Relaxed structures: In2O3

The crystal structure of In2O3 was changed from Ia-3 to R-3c, Pbcn or Pnma. The composition was held, and the atoms and the lattice relaxed within each structure's symmetry.

In2O3 (Pbcn), relaxed in PBEsol (VASP):
{"group": "Pbcn", "cell": {"a": 7.977, "b": 5.528, "c": 5.615}, "sites": [["In", "8d", 0.1149, 0.2477, 0.5285], ["O", "4c", 0, 0.0419, 0.25], ["O", "8d", 0.1503, 0.3899, 0.8956]]}

In2O3 (Pnma), unstable to distortion according to a learned potential, relaxed in PBEsol (VASP):
{"group": "Pnma", "cell": {"a": 5.717, "b": 3.169, "c": 13.106}, "sites": [["In", "4c", 0.1974, 0.25, 0.1867], ["In", "4c", 0.2376, 0.75, 0.4468], ["O", "4c", 0.0149, 0.25, 0.408], ["O", "4c", 0.118, 0.75, 0.067], ["O", "4c", 0.1509, 0.25, 0.777]]}
